Relaxed structures: Be3CdZn2Te6

In Be3CdZn2Te6, one Te atom in 24 (site 2 of 6) was replaced by Cl, As or Br. All runs used one cell of 48 atoms, in which the atoms and the lattice relaxed.

Cl substituting for Te (site 2 of 6) in Be3CdZn2Te6 (P3m1), 1 in 24, spin-polarized, relaxed in r2SCAN:
{"group": "P3m1", "cell": {"a": 8.361, "c": 21.015}, "sites": [["Be", "1a", 0, 0, 0.1701], ["Be", "1a", 0, 0, 0.4943], ["Be", "1b", "1/3", "2/3", 0.014], ["Be", "3d", 0.333, 0.1665, 0.0145], ["Be", "3d", 0.5001, 0.0002, 0.4936], ["Be", "3d", 0.5003, 0.0006, 0.1681], ["Cd", "1a", 0, 0, 0.8443], ["Cd", "3d", 0.5001, 0.0002, 0.8447], ["Cl", "1a", 0, 0, 0.2676], ["Te", "1a", 0, 0, 0.6107], ["Te", "1a", 0, 0, 0.9777], ["Te", "1b", "1/3", "2/3", 0.1313], ["Te", "1b", "1/3", "2/3", 0.4576], ["Te", "1b", "1/3", "2/3", 0.7821], ["Te", "3d", 0.0006, 0.5003, 0.6102], ["Te", "3d", 0.0006, 0.5003, 0.2846], ["Te", "3d", 0.3325, 0.1662, 0.4571], ["Te", "3d", 0.3326, 0.1663, 0.132], ["Te", "3d", 0.3336, 0.1668, 0.7815], ["Te", "3d", 0.5002, 0.0003, 0.9779], ["Zn", "1b", "1/3", "2/3", 0.3329], ["Zn", "1b", "1/3", "2/3", 0.6577], ["Zn", "3d", 0.3341, 0.167, 0.6571], ["Zn", "3d", 0.3355, 0.1677, 0.332]]}

Cl substituting for Te (site 2 of 6) in Be3CdZn2Te6 (P3m1), 1 in 24, spin-polarized, relaxed in PBEsol:
{"group": "P3m1", "cell": {"a": 8.282, "c": 20.804}, "sites": [["Be", "1a", 0, 0, 0.1705], ["Be", "1a", 0, 0, 0.494], ["Be", "1b", "1/3", "2/3", 0.0138], ["Be", "3d", 0.3326, 0.1663, 0.0145], ["Be", "3d", 0.5002, 0.0003, 0.1675], ["Be", "3d", 0.5002, 0.0004, 0.4928], ["Cd", "1a", 0, 0, 0.8448], ["Cd", "3d", 0.5001, 0.0001, 0.8454], ["Cl", "1a", 0, 0, 0.2699], ["Te", "1a", 0, 0, 0.6106], ["Te", "1a", 0, 0, 0.9781], ["Te", "1b", "1/3", "2/3", 0.1313], ["Te", "1b", "1/3", "2/3", 0.4576], ["Te", "1b", "1/3", "2/3", 0.7824], ["Te", "3d", 0.0006, 0.5003, 0.6097], ["Te", "3d", 0.0007, 0.5004, 0.2841], ["Te", "3d", 0.332, 0.166, 0.1324], ["Te", "3d", 0.3321, 0.166, 0.457], ["Te", "3d", 0.3338, 0.1669, 0.7818], ["Te", "3d", 0.5002, 0.0005, 0.9786], ["Zn", "1b", "1/3", "2/3", 0.3327], ["Zn", "1b", "1/3", "2/3", 0.6577], ["Zn", "3d", 0.333, 0.1665, 0.3314], ["Zn", "3d", 0.3344, 0.1672, 0.6571]]}

As substituting for Te (site 2 of 6) in Be3CdZn2Te6 (P3m1), 1 in 24, relaxed in r2SCAN:
{"group": "P3m1", "cell": {"a": 8.322, "c": 21.005}, "sites": [["As", "1a", 0, 0, 0.282], ["Be", "1a", 0, 0, 0.1763], ["Be", "1a", 0, 0, 0.4921], ["Be", "1b", "1/3", "2/3", 0.0158], ["Be", "3d", 0.333, 0.1665, 0.0164], ["Be", "3d", 0.5004, 0.0008, 0.1697], ["Be", "3d", 0.5005, 0.001, 0.4906], ["Cd", "1a", 0, 0, 0.8464], ["Cd", "3d", 0.0003, 0.5001, 0.8464], ["Te", "1a", 0, 0, 0.6099], ["Te", "1a", 0, 0, 0.9787], ["Te", "1b", "1/3", "2/3", 0.1321], ["Te", "1b", "1/3", "2/3", 0.4555], ["Te", "1b", "1/3", "2/3", 0.7808], ["Te", "3d", 0.3319, 0.1659, 0.4549], ["Te", "3d", 0.3323, 0.1661, 0.1327], ["Te", "3d", 0.3335, 0.1668, 0.7811], ["Te", "3d", 0.5001, 0.0001, 0.9787], ["Te", "3d", 0.5001, 0.0003, 0.6089], ["Te", "3d", 0.5021, 0.0043, 0.2855], ["Zn", "1b", "1/3", "2/3", 0.3293], ["Zn", "1b", "1/3", "2/3", 0.6554], ["Zn", "3d", 0.3046, 0.1523, 0.3277], ["Zn", "3d", 0.3338, 0.1669, 0.6559]]}

As substituting for Te (site 2 of 6) in Be3CdZn2Te6 (P3m1), 1 in 24, relaxed in PBEsol:
{"group": "P3m1", "cell": {"a": 8.241, "c": 20.814}, "sites": [["As", "1a", 0, 0, 0.2814], ["Be", "1a", 0, 0, 0.175], ["Be", "1a", 0, 0, 0.4919], ["Be", "1b", "1/3", "2/3", 0.0156], ["Be", "3d", 0.3331, 0.1665, 0.016], ["Be", "3d", 0.5004, 0.0008, 0.1693], ["Be", "3d", 0.5005, 0.0009, 0.4903], ["Cd", "1a", 0, 0, 0.8468], ["Cd", "3d", 0.0004, 0.5002, 0.8469], ["Te", "1a", 0, 0, 0.6096], ["Te", "1a", 0, 0, 0.979], ["Te", "1b", "1/3", "2/3", 0.1323], ["Te", "1b", "1/3", "2/3", 0.4555], ["Te", "1b", "1/3", "2/3", 0.781], ["Te", "3d", 0.3319, 0.1659, 0.4551], ["Te", "3d", 0.3321, 0.166, 0.1327], ["Te", "3d", 0.3337, 0.1668, 0.7814], ["Te", "3d", 0.5, 0.0001, 0.9791], ["Te", "3d", 0.5001, 0.0003, 0.6085], ["Te", "3d", 0.5026, 0.0051, 0.2853], ["Zn", "1b", "1/3", "2/3", 0.3291], ["Zn", "1b", "1/3", "2/3", 0.6557], ["Zn", "3d", 0.3048, 0.1524, 0.328], ["Zn", "3d", 0.3339, 0.1669, 0.6562]]}

Br substituting for Te (site 2 of 6) in Be3CdZn2Te6 (P3m1), 1 in 24, spin-polarized, relaxed in r2SCAN:
{"group": "P3m1", "cell": {"a": 8.371, "c": 21.024}, "sites": [["Be", "1a", 0, 0, 0.166], ["Be", "1a", 0, 0, 0.4942], ["Be", "1b", "1/3", "2/3", 0.0137], ["Be", "3d", 0, 0.5, 0.1678], ["Be", "3d", 0.3331, 0.1665, 0.014], ["Be", "3d", 0.5, 0, 0.494], ["Br", "1a", 0, 0, 0.2757], ["Cd", "1a", 0, 0, 0.844], ["Cd", "3d", 0, 0.5, 0.8443], ["Te", "1a", 0, 0, 0.6105], ["Te", "1a", 0, 0, 0.9775], ["Te", "1b", "1/3", "2/3", 0.131], ["Te", "1b", "1/3", "2/3", 0.4579], ["Te", "1b", "1/3", "2/3", 0.7818], ["Te", "3d", 0.0005, 0.5002, 0.6102], ["Te", "3d", 0.0015, 0.5008, 0.2842], ["Te", "3d", 0.3326, 0.1663, 0.1316], ["Te", "3d", 0.333, 0.1665, 0.4574], ["Te", "3d", 0.3336, 0.1668, 0.7813], ["Te", "3d", 0.5001, 0.0003, 0.9777], ["Zn", "1b", "1/3", "2/3", 0.3334], ["Zn", "1b", "1/3", "2/3", 0.6574], ["Zn", "3d", 0.334, 0.167, 0.6569], ["Zn", "3d", 0.3423, 0.1712, 0.3328]]}

Br substituting for Te (site 2 of 6) in Be3CdZn2Te6 (P3m1), 1 in 24, spin-polarized, relaxed in PBEsol:
{"group": "P3m1", "cell": {"a": 8.291, "c": 20.821}, "sites": [["Be", "1a", 0, 0, 0.1662], ["Be", "1a", 0, 0, 0.4938], ["Be", "1b", "1/3", "2/3", 0.0134], ["Be", "3d", 0.0001, 0.5001, 0.167], ["Be", "3d", 0.3328, 0.1664, 0.0139], ["Be", "3d", 0.5, 0, 0.4934], ["Br", "1a", 0, 0, 0.2773], ["Cd", "1a", 0, 0, 0.8446], ["Cd", "3d", 0.0001, 0.5001, 0.845], ["Te", "1a", 0, 0, 0.6102], ["Te", "1a", 0, 0, 0.978], ["Te", "1b", "1/3", "2/3", 0.1309], ["Te", "1b", "1/3", "2/3", 0.4581], ["Te", "1b", "1/3", "2/3", 0.7821], ["Te", "3d", 0.0004, 0.5002, 0.6098], ["Te", "3d", 0.0021, 0.501, 0.2835], ["Te", "3d", 0.3325, 0.1662, 0.1318], ["Te", "3d", 0.3327, 0.1664, 0.4575], ["Te", "3d", 0.3337, 0.1668, 0.7817], ["Te", "3d", 0.5002, 0.0004, 0.9782], ["Zn", "1b", "1/3", "2/3", 0.3335], ["Zn", "1b", "1/3", "2/3", 0.6574], ["Zn", "3d", 0.334, 0.167, 0.6571], ["Zn", "3d", 0.3415, 0.1708, 0.3326]]}
